Relaxed structures: YPd2Sb

The outermost plane of Pd on both faces of a (11-20) film of YPd2Sb was replaced by Ni, Ag or Au. The film has 40 atoms in its cell. They relaxed, at the in-plane lattice that an earlier step gave it.

A (11-20) film of YPd2Sb, about 11 Å thick (on the ordered crystal's own axes), relaxed in PBEsol:
40
Lattice="8.9371 0 0 0 7.8042 0 0 0 22.0106" pbc="T T F"
Sb 0 3.902 6.391
Sb 4.469 3.902 6.391
Pd 0.805 1.305 6.612
Pd 3.663 1.305 6.612
Y 6.703 1.302 6.61
Y 2.234 6.502 6.61
Pd 5.274 6.499 6.612
Pd 8.132 6.499 6.612
Y 2.234 2.612 8.741
Pd 5.261 2.639 8.723
Pd 8.145 2.639 8.723
Pd 0.792 5.165 8.723
Pd 3.676 5.165 8.723
Y 6.703 5.192 8.741
Sb 0 0 8.756
Sb 4.469 0 8.756
Pd 0.8 1.294 11.005
Pd 3.669 1.294 11.005
Y 6.703 1.341 11.005
Sb 0 3.902 11.005
Sb 4.469 3.902 11.005
Y 2.234 6.464 11.005
Pd 5.268 6.51 11.005
Pd 8.137 6.51 11.005
Sb 0 0 13.255
Sb 4.469 0 13.255
Y 2.234 2.612 13.27
Pd 5.261 2.639 13.288
Pd 8.145 2.639 13.288
Pd 0.792 5.165 13.288
Pd 3.676 5.165 13.288
Y 6.703 5.192 13.27
Pd 0.805 1.305 15.399
Pd 3.663 1.305 15.399
Y 6.703 1.302 15.4
Y 2.234 6.502 15.4
Pd 5.274 6.499 15.399
Pd 8.132 6.499 15.399
Sb 0 3.902 15.62
Sb 4.469 3.902 15.62

A (11-20) film of YPd2Sb, about 11 Å thick (on the ordered crystal's own axes), relaxed in r2SCAN:
40
Lattice="8.9371 0 0 0 7.8042 0 0 0 22.0106" pbc="T T F"
Sb 0 3.902 6.307
Sb 4.469 3.902 6.307
Pd 0.808 1.29 6.548
Pd 3.661 1.29 6.548
Y 6.703 1.355 6.53
Y 2.234 6.449 6.53
Pd 5.276 6.515 6.548
Pd 8.13 6.515 6.548
Sb 0 0 8.713
Sb 4.469 0 8.713
Y 2.234 2.61 8.719
Pd 5.256 2.643 8.683
Pd 8.15 2.643 8.683
Pd 0.787 5.161 8.683
Pd 3.681 5.161 8.683
Y 6.703 5.194 8.719
Pd 0.799 1.267 11.005
Pd 3.67 1.267 11.005
Y 6.703 1.375 11.005
Sb 0 3.902 11.005
Sb 4.469 3.902 11.005
Y 2.234 6.429 11.005
Pd 5.267 6.537 11.005
Pd 8.139 6.537 11.005
Sb 0 0 13.298
Sb 4.469 0 13.298
Y 2.234 2.61 13.291
Pd 5.256 2.643 13.327
Pd 8.15 2.643 13.327
Pd 0.787 5.161 13.327
Pd 3.681 5.161 13.327
Y 6.703 5.194 13.291
Pd 0.808 1.29 15.462
Pd 3.661 1.29 15.462
Y 6.703 1.355 15.481
Y 2.234 6.449 15.481
Pd 5.276 6.515 15.462
Pd 8.13 6.515 15.462
Sb 0 3.902 15.703
Sb 4.469 3.902 15.703

A (11-20) film of YPd2Sb, about 11 Å thick (on the ordered crystal's own axes), with Ni for the outermost Pd, relaxed in PBEsol:
40
Lattice="8.9371 0 0 0 7.8042 0 0 0 22.2291" pbc="T T F"
Sb 0 3.902 6.556
Sb 4.469 3.902 6.556
Y 6.703 1.13 6.819
Y 2.234 6.674 6.819
Ni 0.965 1.506 6.952
Ni 3.503 1.506 6.952
Ni 5.434 6.298 6.952
Ni 7.972 6.298 6.952
Sb 0 0 8.749
Sb 4.469 0 8.749
Pd 5.26 2.607 8.833
Pd 8.146 2.607 8.833
Pd 0.791 5.198 8.833
Pd 3.677 5.198 8.833
Y 2.234 2.638 8.961
Y 6.703 5.166 8.961
Pd 0.728 1.261 11.115
Pd 3.741 1.261 11.115
Y 6.703 1.305 11.115
Sb 0 3.902 11.115
Sb 4.469 3.902 11.115
Y 2.234 6.499 11.115
Pd 5.196 6.544 11.115
Pd 8.21 6.544 11.115
Y 2.234 2.638 13.269
Y 6.703 5.166 13.269
Pd 5.26 2.607 13.396
Pd 8.146 2.607 13.396
Pd 0.791 5.198 13.396
Pd 3.677 5.198 13.396
Sb 0 0 13.48
Sb 4.469 0 13.48
Ni 0.965 1.506 15.277
Ni 3.503 1.506 15.277
Ni 5.434 6.298 15.277
Ni 7.972 6.298 15.277
Y 6.703 1.13 15.41
Y 2.234 6.674 15.41
Sb 0 3.902 15.673
Sb 4.469 3.902 15.673

A (11-20) film of YPd2Sb, about 11 Å thick (on the ordered crystal's own axes), with Ni for the outermost Pd, relaxed in r2SCAN:
40
Lattice="8.9371 0 0 0 7.8042 0 0 0 22.2291" pbc="T T F"
Sb 0 3.902 6.479
Sb 4.469 3.902 6.479
Y 6.703 1.163 6.741
Y 2.234 6.641 6.741
Ni 0.97 1.507 6.899
Ni 3.498 1.507 6.899
Ni 5.439 6.297 6.899
Ni 7.967 6.297 6.899
Sb 0 0 8.698
Sb 4.469 0 8.698
Pd 5.252 2.607 8.793
Pd 8.153 2.607 8.793
Pd 0.784 5.198 8.793
Pd 3.685 5.198 8.793
Y 2.234 2.637 8.943
Y 6.703 5.167 8.943
Pd 0.732 1.241 11.115
Pd 3.737 1.241 11.115
Y 6.703 1.343 11.115
Sb 0 3.902 11.115
Sb 4.469 3.902 11.115
Y 2.234 6.461 11.115
Pd 5.2 6.563 11.115
Pd 8.205 6.563 11.115
Y 2.234 2.637 13.286
Y 6.703 5.167 13.286
Pd 5.252 2.607 13.437
Pd 8.153 2.607 13.437
Pd 0.784 5.198 13.437
Pd 3.685 5.198 13.437
Sb 0 0 13.531
Sb 4.469 0 13.531
Ni 0.97 1.507 15.33
Ni 3.498 1.507 15.33
Ni 5.439 6.297 15.33
Ni 7.967 6.297 15.33
Y 6.703 1.163 15.488
Y 2.234 6.641 15.488
Sb 0 3.902 15.75
Sb 4.469 3.902 15.75

A (11-20) film of YPd2Sb, about 11 Å thick (on the ordered crystal's own axes), with Ag for the outermost Pd, relaxed in PBEsol:
40
Lattice="8.9371 0 0 0 7.8042 0 0 0 22.2291" pbc="T T F"
Ag 0.847 1.164 6.238
Ag 3.621 1.164 6.238
Ag 5.316 6.64 6.238
Ag 8.09 6.64 6.238
Sb 0 3.902 6.536
Sb 4.469 3.902 6.536
Y 6.703 1.583 6.781
Y 2.234 6.222 6.781
Y 2.234 2.53 8.705
Y 6.703 5.274 8.705
Sb 0 0 8.851
Sb 4.469 0 8.851
Pd 5.244 2.659 8.911
Pd 8.162 2.659 8.911
Pd 0.776 5.145 8.911
Pd 3.693 5.145 8.911
Y 6.703 1.24 11.115
Pd 0.79 1.336 11.115
Pd 3.678 1.336 11.115
Sb 0 3.902 11.115
Sb 4.469 3.902 11.115
Pd 5.259 6.468 11.115
Pd 8.147 6.468 11.115
Y 2.234 6.564 11.115
Pd 5.244 2.659 13.319
Pd 8.162 2.659 13.319
Pd 0.776 5.145 13.319
Pd 3.693 5.145 13.319
Sb 0 0 13.378
Sb 4.469 0 13.378
Y 2.234 2.53 13.524
Y 6.703 5.274 13.524
Y 6.703 1.583 15.448
Y 2.234 6.222 15.448
Sb 0 3.902 15.693
Sb 4.469 3.902 15.693
Ag 0.847 1.164 15.991
Ag 3.621 1.164 15.991
Ag 5.316 6.64 15.991
Ag 8.09 6.64 15.991

A (11-20) film of YPd2Sb, about 11 Å thick (on the ordered crystal's own axes), with Ag for the outermost Pd, relaxed in r2SCAN:
40
Lattice="8.9371 0 0 0 7.8042 0 0 0 22.2291" pbc="T T F"
Ag 0.848 1.152 6.025
Ag 3.621 1.152 6.025
Ag 5.316 6.653 6.025
Ag 8.089 6.653 6.025
Sb 0 3.902 6.476
Sb 4.469 3.902 6.476
Y 6.703 1.586 6.743
Y 2.234 6.218 6.743
Y 2.234 2.493 8.615
Y 6.703 5.311 8.615
Sb 0 0 8.806
Sb 4.469 0 8.806
Pd 5.241 2.669 8.893
Pd 8.165 2.669 8.893
Pd 0.772 5.135 8.893
Pd 3.696 5.135 8.893
Y 6.703 1.228 11.115
Pd 0.779 1.332 11.115
Pd 3.69 1.332 11.115
Sb 0 3.902 11.115
Sb 4.469 3.902 11.115
Pd 5.247 6.472 11.115
Pd 8.158 6.472 11.115
Y 2.234 6.576 11.115
Pd 5.241 2.669 13.336
Pd 8.165 2.669 13.336
Pd 0.772 5.135 13.336
Pd 3.696 5.135 13.336
Sb 0 0 13.423
Sb 4.469 0 13.423
Y 2.234 2.493 13.614
Y 6.703 5.311 13.614
Y 6.703 1.586 15.486
Y 2.234 6.218 15.486
Sb 0 3.902 15.753
Sb 4.469 3.902 15.753
Ag 0.848 1.152 16.204
Ag 3.621 1.152 16.204
Ag 5.316 6.653 16.204
Ag 8.089 6.653 16.204

A (11-20) film of YPd2Sb, about 11 Å thick (on the ordered crystal's own axes), with Au for the outermost Pd, relaxed in PBEsol:
40
Lattice="8.9371 0 0 0 7.8042 0 0 0 22.2291" pbc="T T F"
Au 0.842 1.157 6.342
Au 3.627 1.157 6.342
Au 5.31 6.647 6.342
Au 8.095 6.647 6.342
Sb 0 3.902 6.514
Sb 4.469 3.902 6.514
Y 6.703 1.5 6.72
Y 2.234 6.304 6.72
Y 2.234 2.541 8.649
Y 6.703 5.263 8.649
Sb 0 0 8.938
Sb 4.469 0 8.938
Pd 5.247 2.656 8.886
Pd 8.159 2.656 8.886
Pd 0.778 5.148 8.886
Pd 3.69 5.148 8.886
Y 6.703 1.275 11.115
Pd 0.815 1.366 11.115
Pd 3.653 1.366 11.115
Sb 0 3.902 11.115
Sb 4.469 3.902 11.115
Pd 5.284 6.439 11.115
Pd 8.122 6.439 11.115
Y 2.234 6.529 11.115
Sb 0 0 13.292
Sb 4.469 0 13.292
Pd 5.247 2.656 13.343
Pd 8.159 2.656 13.343
Pd 0.778 5.148 13.343
Pd 3.69 5.148 13.343
Y 2.234 2.541 13.58
Y 6.703 5.263 13.58
Y 6.703 1.5 15.509
Y 2.234 6.304 15.509
Sb 0 3.902 15.715
Sb 4.469 3.902 15.715
Au 0.842 1.157 15.887
Au 3.627 1.157 15.887
Au 5.31 6.647 15.887
Au 8.095 6.647 15.887

A (11-20) film of YPd2Sb, about 11 Å thick (on the ordered crystal's own axes), with Au for the outermost Pd, relaxed in r2SCAN:
40
Lattice="8.9371 0 0 0 7.8042 0 0 0 22.2291" pbc="T T F"
Au 0.843 1.142 6.172
Au 3.626 1.142 6.172
Au 5.311 6.662 6.172
Au 8.095 6.662 6.172
Sb 0 3.902 6.446
Sb 4.469 3.902 6.446
Y 6.703 1.519 6.663
Y 2.234 6.285 6.663
Y 2.234 2.508 8.54
Y 6.703 5.296 8.54
Sb 0 0 8.91
Sb 4.469 0 8.91
Pd 5.244 2.665 8.866
Pd 8.162 2.665 8.866
Pd 0.775 5.139 8.866
Pd 3.694 5.139 8.866
Y 6.703 1.271 11.115
Pd 0.806 1.363 11.115
Pd 3.663 1.363 11.115
Sb 0 3.902 11.115
Sb 4.469 3.902 11.115
Pd 5.274 6.442 11.115
Pd 8.131 6.442 11.115
Y 2.234 6.533 11.115
Sb 0 0 13.319
Sb 4.469 0 13.319
Pd 5.244 2.665 13.363
Pd 8.162 2.665 13.363
Pd 0.775 5.139 13.363
Pd 3.694 5.139 13.363
Y 2.234 2.508 13.689
Y 6.703 5.296 13.689
Y 6.703 1.519 15.566
Y 2.234 6.285 15.566
Sb 0 3.902 15.783
Sb 4.469 3.902 15.783
Au 0.843 1.142 16.057
Au 3.626 1.142 16.057
Au 5.311 6.662 16.057
Au 8.095 6.662 16.057
